Relaxed structures: TaAu5

Biaxial strain was applied to TaAu5 in the (001) plane. Positive strain is tensile. Indices refer to the conventional cell of the ordered crystal (C2/m). On the cubic axes of the simpler crystal in which Ta and Au aren't told apart, (001) is of the type {331}. The atoms and the rest of the lattice relaxed, so that the only stress is the imposed one.

TaAu5 (C2/m), relaxed in r2SCAN+D3(BJ)-ATM (our DFT code):
{"group": "C2/m", "cell": {"a": 12.293, "b": 2.87, "c": 6.146, "beta": 104.77}, "sites": [["Au", "2c", 0, 0, 0.5], ["Au", "4i", 0.1607, 0.5, 0.8384], ["Au", "4i", 0.1652, 0.5, 0.3267], ["Ta", "2a", 0, 0, 0]]}

TaAu5 (C2/m), relaxed in r2SCAN-L (VASP):
{"group": "C2/m", "cell": {"a": 12.431, "b": 2.9, "c": 6.23, "beta": 104.93}, "sites": [["Au", "2c", 0, 0, 0.5], ["Au", "4i", 0.1598, 0.5, 0.8394], ["Au", "4i", 0.1651, 0.5, 0.3255], ["Ta", "2a", 0, 0, 0]]}

TaAu5 (C2/m), -1.5% biaxial strain in the (001) plane, relaxed in r2SCAN (our DFT code):
{"group": "C2/m", "cell": {"a": 12.125, "b": 2.832, "c": 6.35, "beta": 105.21}, "sites": [["Au", "2c", 0, 0, 0.5], ["Au", "4i", 0.1605, 0.5, 0.8386], ["Au", "4i", 0.1657, 0.5, 0.3254], ["Ta", "2a", 0, 0, 0]]}

TaAu5 (C2/m), -1.5% biaxial strain in the (001) plane, relaxed in PBEsol (our DFT code):
{"group": "C2/m", "cell": {"a": 12.135, "b": 2.819, "c": 6.161, "beta": 104.54}, "sites": [["Au", "2c", 0, 0, 0.5], ["Au", "4i", 0.162, 0.5, 0.8374], ["Au", "4i", 0.1655, 0.5, 0.3269], ["Ta", "2a", 0, 0, 0]]}

TaAu5 (C2/m), -1.5% biaxial strain in the (001) plane, relaxed in r2SCAN+D3(BJ)-ATM (our DFT code):
{"group": "C2/m", "cell": {"a": 12.105, "b": 2.827, "c": 6.312, "beta": 105.1}, "sites": [["Au", "2c", 0, 0, 0.5], ["Au", "4i", 0.1609, 0.5, 0.8383], ["Au", "4i", 0.1657, 0.5, 0.326], ["Ta", "2a", 0, 0, 0]]}

TaAu5 (C2/m), -1.5% biaxial strain in the (001) plane, relaxed in LDA (SIESTA):
{"group": "C2/m", "cell": {"a": 11.978, "b": 2.818, "c": 6.12, "beta": 104.57}, "sites": [["Au", "2c", 0, 0, 0.5], ["Au", "4i", 0.1626, 0.5, 0.8367], ["Au", "4i", 0.1654, 0.5, 0.3278], ["Ta", "2a", 0, 0, 0]]}

TaAu5 (C2/m), +1.5% biaxial strain in the (001) plane, relaxed in r2SCAN (our DFT code):
{"group": "C2/m", "cell": {"a": 12.496, "b": 2.919, "c": 6.047, "beta": 104.88}, "sites": [["Au", "2c", 0, 0, 0.5], ["Au", "4i", 0.16, 0.5, 0.8393], ["Au", "4i", 0.1645, 0.5, 0.3277], ["Ta", "2a", 0, 0, 0]]}

TaAu5 (C2/m), +1.5% biaxial strain in the (001) plane, relaxed in PBEsol (our DFT code):
{"group": "C2/m", "cell": {"a": 12.51, "b": 2.904, "c": 5.885, "beta": 104.29}, "sites": [["Au", "2c", 0, 0, 0.5], ["Au", "4i", 0.1616, 0.5, 0.8378], ["Au", "4i", 0.1643, 0.5, 0.329], ["Ta", "2a", 0, 0, 0]]}

TaAu5 (C2/m), +1.5% biaxial strain in the (001) plane, relaxed in r2SCAN+D3(BJ)-ATM (our DFT code):
{"group": "C2/m", "cell": {"a": 12.476, "b": 2.913, "c": 6.014, "beta": 104.78}, "sites": [["Au", "2c", 0, 0, 0.5], ["Au", "4i", 0.1604, 0.5, 0.8389], ["Au", "4i", 0.1646, 0.5, 0.3281], ["Ta", "2a", 0, 0, 0]]}

TaAu5 (C2/m), +1.5% biaxial strain in the (001) plane, relaxed in LDA (SIESTA):
{"group": "C2/m", "cell": {"a": 12.347, "b": 2.903, "c": 5.855, "beta": 104.19}, "sites": [["Au", "2c", 0, 0, 0.5], ["Au", "4i", 0.1625, 0.5, 0.8368], ["Au", "4i", 0.1643, 0.5, 0.3293], ["Ta", "2a", 0, 0, 0]]}

TaAu5 (C2/m), +3% biaxial strain in the (001) plane, relaxed in r2SCAN (our DFT code):
{"group": "C2/m", "cell": {"a": 12.68, "b": 2.962, "c": 5.937, "beta": 105.22}, "sites": [["Au", "2c", 0, 0, 0.5], ["Au", "4i", 0.1595, 0.5, 0.8411], ["Au", "4i", 0.1637, 0.5, 0.3306], ["Ta", "2a", 0, 0, 0]]}

TaAu5 (C2/m), +3% biaxial strain in the (001) plane, relaxed in PBEsol (our DFT code):
{"group": "C2/m", "cell": {"a": 12.695, "b": 2.947, "c": 5.784, "beta": 104.65}, "sites": [["Au", "2c", 0, 0, 0.5], ["Au", "4i", 0.1611, 0.5, 0.8395], ["Au", "4i", 0.1636, 0.5, 0.3317], ["Ta", "2a", 0, 0, 0]]}

TaAu5 (C2/m), +3% biaxial strain in the (001) plane, relaxed in r2SCAN+D3(BJ)-ATM (our DFT code):
{"group": "C2/m", "cell": {"a": 12.66, "b": 2.956, "c": 5.904, "beta": 105.09}, "sites": [["Au", "2c", 0, 0, 0.5], ["Au", "4i", 0.16, 0.5, 0.8404], ["Au", "4i", 0.1638, 0.5, 0.3307], ["Ta", "2a", 0, 0, 0]]}

TaAu5 (C2/m), +3% biaxial strain in the (001) plane, relaxed in r2SCAN-L (VASP):
{"group": "C2/m", "cell": {"a": 12.803, "b": 2.987, "c": 6.004, "beta": 105.48}, "sites": [["Au", "2c", 0, 0, 0.5], ["Au", "4i", 0.1588, 0.5, 0.8423], ["Au", "4i", 0.1636, 0.5, 0.3302], ["Ta", "2a", 0, 0, 0]]}

TaAu5 (C2/m), +3% biaxial strain in the (001) plane, relaxed in HSE06 (our DFT code):
{"group": "C2/m", "cell": {"a": 12.791, "b": 2.964, "c": 5.883, "beta": 104.79}, "sites": [["Au", "2c", 0, 0, 0.5], ["Au", "4i", 0.1605, 0.5, 0.8397], ["Au", "4i", 0.1632, 0.5, 0.3306], ["Ta", "2a", 0, 0, 0]]}

TaAu5 (C2/m), +3% biaxial strain in the (001) plane, relaxed in LDA (SIESTA):
{"group": "C2/m", "cell": {"a": 12.53, "b": 2.946, "c": 5.755, "beta": 104.4}, "sites": [["Au", "2c", 0, 0, 0.5], ["Au", "4i", 0.1623, 0.5, 0.8377], ["Au", "4i", 0.1639, 0.5, 0.3309], ["Ta", "2a", 0, 0, 0]]}

TaAu5 (C2/m), +3% biaxial strain in the (001) plane, other dimensions held, relaxed in r2SCAN (our DFT code):
{"group": "C2/m", "cell": {"a": 12.681, "b": 2.962, "c": 6.193, "beta": 105.27}, "sites": [["Au", "2c", 0, 0, 0.5], ["Au", "4i", 0.1574, 0.5, 0.8425], ["Au", "4i", 0.1634, 0.5, 0.3257], ["Ta", "2a", 0, 0, 0]]}

TaAu5 (C2/m), +3% biaxial strain in the (001) plane, other dimensions held, relaxed in PBEsol (our DFT code):
{"group": "C2/m", "cell": {"a": 12.694, "b": 2.947, "c": 6.017, "beta": 104.65}, "sites": [["Au", "2c", 0, 0, 0.5], ["Au", "4i", 0.1596, 0.5, 0.8401], ["Au", "4i", 0.1635, 0.5, 0.3275], ["Ta", "2a", 0, 0, 0]]}

TaAu5 (C2/m), +3% biaxial strain in the (001) plane, other dimensions held, relaxed in r2SCAN+D3(BJ)-ATM (our DFT code):
{"group": "C2/m", "cell": {"a": 12.661, "b": 2.956, "c": 6.157, "beta": 105.17}, "sites": [["Au", "2c", 0, 0, 0.5], ["Au", "4i", 0.1579, 0.5, 0.8418], ["Au", "4i", 0.1636, 0.5, 0.3262], ["Ta", "2a", 0, 0, 0]]}

TaAu5 (C2/m), +3% biaxial strain in the (001) plane, other dimensions held, relaxed in LDA (SIESTA):
{"group": "C2/m", "cell": {"a": 12.53, "b": 2.946, "c": 5.984, "beta": 104.68}, "sites": [["Au", "2c", 0, 0, 0.5], ["Au", "4i", 0.1612, 0.5, 0.8385], ["Au", "4i", 0.1639, 0.5, 0.3284], ["Ta", "2a", 0, 0, 0]]}
